Computed properties of CaCdSn2O6 (Imm2)

This crystal was built from CaSnO3 (Imma) by replacing 50% of the Ca by Mg in an ordered pattern, then replacing Mg by Cd.

Method
r2SCAN: meta-GGA DFT (our DFT code), gave the structure
HSE06: hybrid DFT (our DFT code), at the r2SCAN geometry
PBEsol: plane-wave DFT (our DFT code), relaxed for itself
HSEsol+SOC: hybrid DFT (our DFT code), at the r2SCAN geometry

Computing times, on virtual CPUs of a shared AMD EPYC server
Method | k-points | One run
r2SCAN (our DFT code) | 6×6×6 | 88 s on 1 CPU
PBEsol (our DFT code) | 6×6×6 | 54 s on 1 CPU
r2SCAN+D3(BJ) (our DFT code) | 6×6×6 | 44 s on 1 CPU
TASK (GPAW) | 6×6×6 | not given
HSE06 (our DFT code) | 3×3×3 | 44 s on 1 CPU
HSEsol+SOC (our DFT code) | 3×3×3 | 2.6 min on 2 CPUs
One run is the wall time to compute the 10-atom cell from scratch, at fixed geometry with those k-points, plus any analysis of its bands, orbitals and charges, which differs between methods.

HSEsol is HSE06's screened hybrid on PBEsol in place of PBE.

Properties
Property | Method and value
Band gap (eV) | r2SCAN gives 2.22, HSE06 gives 3.16, PBEsol gives 1.52, HSEsol+SOC gives 3.07
Formation energy (eV/atom) | r2SCAN gives −2.039, PBEsol gives −1.883
Volume per atom (Å³) | r2SCAN gives 12.39, PBEsol gives 12.41
Mean static permittivity | r2SCAN gives 25.7
Bulk modulus (GPa) | PBEsol gives 165
Harmonic-mean electron mass (m_e) | r2SCAN gives 0.263, PBEsol gives 0.240
Mean electronic permittivity | r2SCAN gives 4.23, PBEsol gives 4.82
Shear modulus (GPa) | PBEsol gives 72
Debye temperature from elasticity (K) | PBEsol gives 478

In r2SCAN the gap is indirect; the valence edge is mainly O p.

Stability
At 0 K, r2SCAN finds no imaginary vibration at the zone centre, though the machine-learned potential SevenNet-0+D3(BJ) finds it unstable, with imaginary vibration in a supercell of 80 atoms (down to 113i cm⁻¹).

Structure
The crystal is orthorhombic, Imm2 (No. 44), with a = 5.661 Å, b = 7.900 Å, c = 5.543 Å. Its sites are O 2b (1/2, 0, 0.374), 2a (0, 0, 0.114), 8e (0.246, 0.316, 0.253); Cd 2b (0, 1/2, 0.477); Ca 2a (0, 0, 0.523); Sn 4d (0, 0.249, 0.000). Ca has 5 O at 2.27 to 2.41 Å; Cd has 5 O at 2.20 to 2.36 Å; Sn has 6 O at 2.05 to 2.10 Å.